Ba5Co2SbO10 (P1)

The starting structure is that of Sr5Ni2BiO10 (I4/mmm), with Ni replaced by Co, Bi replaced by Sb, and Sr replaced by Ba.

Method
VASP relaxed the atoms and the lattice in PBE+U, with PBE PAW potentials (O, Co, Sb, Ba_sv_GW), a 520 eV cutoff, Gaussian smearing of 0.05 eV, U = 3.32 eV on Co d and 4×4×4 k-points along the computed cell's own vectors. The spins are collinear and spin–orbit coupling is left out, so no moment has an orbital part. An atom's moment is the part within a sphere round it, so the atoms' moments needn't add up to the cell's. In a test, such moments on V to Ni lay typically 0.2 to 0.4 μB from measured ordered moments. In a test, a search of spin orders like the one below ended with antiparallel spins for three in four known antiferromagnets, and with parallel ones for seven in eight ferromagnets.

Computing times, on virtual CPUs of a shared Intel Xeon server
Method | k-points | Work | Runs | Total CPU time
PBE+U (VASP) | 4×4×4 | 1 cell of 18 atoms, relaxed | 69 | 79 h
A total includes any relaxation, mostly from another method's geometry, and further runs for band edges, spin states, other properties or references, whose cells and meshes can differ.

The relaxed crystal lies within 0.1 Å of the higher symmetry Cm. In a test of crystals so near a higher symmetry, about one in twenty had stopped over 1 meV per atom short of its minimum. The PBE+U formation energy is against the pure elements, each relaxed by the same method but with no U on Co. It includes the fitted corrections of Wang et al. (2021) that the Materials Project uses: −0.687 eV for each O and −1.638 eV for each Co. In a test on known compounds, such values lay typically 0.05 eV per atom from measured enthalpies, and over 0.18 in one case of ten. It doesn't show whether the crystal is stable against other compounds.

Results
Net spin moment of the 18-atom cell: PBE+U gives 5.00 μB
Formation energy: PBE+U gives −2.437 eV/atom
Volume: PBE+U gives 17.20 Å³ per atom

In PBE+U the state given has parallel spins, and a gap at the computed k-points. Its spins started with sizes of 0.6 μB on Co. The crystal was first relaxed from a start with parallel spins, and one other pattern of signs was then tried at that geometry. The first state was taken further. The other had antiparallel spins that cancel, and lay 150 meV per atom of Co above it. An order that wasn't tried may lie lower. While the symmetry was kept, the lowest of these states had partly filled d levels and no gap. So it was relaxed again with no symmetry, which lets the d orbitals fill otherwise. That lowered it by 158 meV per atom, and gave the structure and values here. The orders weren't compared again. Any distortions of under 0.02 Å were then averaged out. The crystal started in the space group I4/mmm and ended in P1. That change may belong to this one state at 0 K, and need not be seen in a sample.

Structure
The crystal is triclinic, P1 (No. 1), with a = 5.650 Å, b = 5.650 Å, c = 10.466 Å, α = 105.2°, β = 105.3°, γ = 91.2°. These and the sites are of the conventional cell, and the computed one has 18 atoms.

Element | Site | Position | Spin moment in PBE+U (μB)
O | 1a | 1/2, 0.4990, 0.4986 | 0.01
O | 1a | 0.0089, 0.0119, 0.4986 | 0.01
O | 1a | 0.0150, 0.4981, 0.5003 | 0.00
O | 1a | 0.5012, 0.0089, 0.4971 | 0.00
O | 1a | 0.8724, 0.8673, 0.7362 | 0.03
O | 1a | 0.1351, 0.1299, 0.2561 | 0.10
O | 1a | 0.3559, 0.3597, 0.8363 | 0.00
O | 1a | 0.5446, 0.5485, 0.1765 | 0.00
O | 1a | 0.5204, 0.9073, 0.9972 | 0.00
O | 1a | 0.9032, 0.5225, 0.9973 | 0.00
Co | 1a | 0.2393, 0.2433, 0.4713 | 2.18
Co | 1a | 0.7665, 0.7730, 0.5274 | 2.54
Sb | 1a | 0.5693, 0.5731, 0.0015 | 0.00
Ba | 1a | 0.0404, 0.0449, 0.9972 | 0.01
Ba | 1a | 0.8535, 0.3586, 0.6907 | 0.00
Ba | 1a | 0.3495, 0.8576, 0.6899 | 0.00
Ba | 1a | 0.1598, 0.6628, 0.3066 | 0.00
Ba | 1a | 0.6549, 0.1619, 0.3053 | 0.00